Relaxed structures: Pd2Zn

One point defect at a time was put into Pd2Zn: Pd-on-Zn antisite; Pd vacancy (site 1 of 2); Zn-on-Pd antisite (site 1 of 2). The perfect cell has 24 atoms. Its lattice was held, and the atoms relaxed.

Pd2Zn (Pnma), relaxed in PBE (VASP):
{"group": "Pnma", "cell": {"a": 5.404, "b": 4.194, "c": 7.846}, "sites": [["Pd", "4c", 0.0426, 0.75, 0.2748], ["Pd", "4c", 0.1716, 0.75, 0.9304], ["Zn", "4c", 0.1838, 0.75, 0.5992]]}

A neutral Pd-on-Zn antisite in Pd2Zn (Pnma), 24-atom cell, relaxed in PBE (VASP):
24
Lattice="-5.4042 4.194 0 5.4042 4.194 0 0 -4.194 -7.8462" pbc="T T T"
Pd 0.856 -1.08 -7.261
Pd 0.856 3.177 -7.261
Zn -1.793 -1.091 -7.11
Zn -1.793 3.188 -7.11
Pd -2.922 1.048 -6.104
Pd 2.466 1.049 -6.006
Pd -0.234 1.048 -5.672
Pd 5.173 1.048 -5.674
Zn 1.005 -1.046 -4.693
Zn 1.005 3.143 -4.693
Pd -1.752 -1.042 -4.493
Pd -1.752 3.139 -4.493
Pd -3.614 1.048 -3.434
Pd 1.757 1.048 -3.367
Zn -0.982 1.048 -3.124
Zn -0.989 5.242 -3.127
Pd -5.131 3.121 -2.141
Pd 0.274 3.17 -2.141
Pd 2.976 3.102 -1.829
Pd -2.429 3.189 -1.829
Zn 1.715 1.048 -0.772
Pd 1.759 5.242 -0.763
Pd -0.89 1.048 -0.552
Pd -0.965 5.242 -0.504

A neutral Pd vacancy (site 1 of 2) in Pd2Zn (Pnma), 24-atom cell, relaxed in PBE (VASP):
23
Lattice="-5.4042 4.194 0 5.4042 4.194 0 0 -4.194 -7.8462" pbc="T T T"
Pd 0.998 -1.011 -7.289
Pd 0.998 3.108 -7.289
Zn -1.619 -1.156 -7.127
Zn -1.619 3.253 -7.127
Pd -2.907 1.048 -6.137
Pd 2.483 1.048 -6.045
Pd 5.179 1.048 -5.789
Pd -0.228 1.048 -5.666
Zn 0.979 -1.062 -4.69
Zn 0.979 3.159 -4.69
Pd -1.773 3.133 -4.479
Pd 3.631 3.158 -4.479
Pd -3.616 1.048 -3.385
Pd 1.731 1.048 -3.358
Zn -1.009 5.242 -3.177
Zn -1.032 1.048 -3.013
Pd -5.199 3.144 -2.129
Pd 0.205 3.147 -2.129
Pd 2.913 3.13 -1.756
Pd -2.491 3.161 -1.756
Zn 1.524 1.048 -0.777
Zn 1.737 5.242 -0.792
Pd -0.936 5.242 -0.533

A neutral Zn-on-Pd antisite (site 1 of 2) in Pd2Zn (Pnma), 24-atom cell, relaxed in PBE (VASP):
24
Lattice="-5.4042 4.194 0 5.4042 4.194 0 0 -4.194 -7.8462" pbc="T T T"
Pd 0.886 -1.093 -7.312
Pd 0.886 3.19 -7.312
Zn -1.741 -1.017 -7.026
Zn -1.741 3.114 -7.026
Pd 2.435 1.048 -6.135
Pd -2.98 1.048 -6.05
Pd -0.255 1.048 -5.717
Pd 5.112 1.048 -5.745
Zn 0.957 -1.043 -4.707
Zn 0.957 3.14 -4.707
Pd 3.595 3.129 -4.453
Pd -1.81 3.162 -4.453
Pd -3.641 1.048 -3.371
Pd 1.849 1.048 -3.381
Zn -0.988 1.049 -3.204
Zn -0.936 5.242 -3.146
Pd 0.267 3.076 -2.15
Pd -5.138 3.215 -2.15
Pd -2.415 3.027 -1.713
Pd 2.989 3.264 -1.713
Zn 1.848 1.048 -0.805
Zn 1.618 5.242 -0.777
Pd -0.935 5.242 -0.572
Zn -0.818 1.048 -0.532
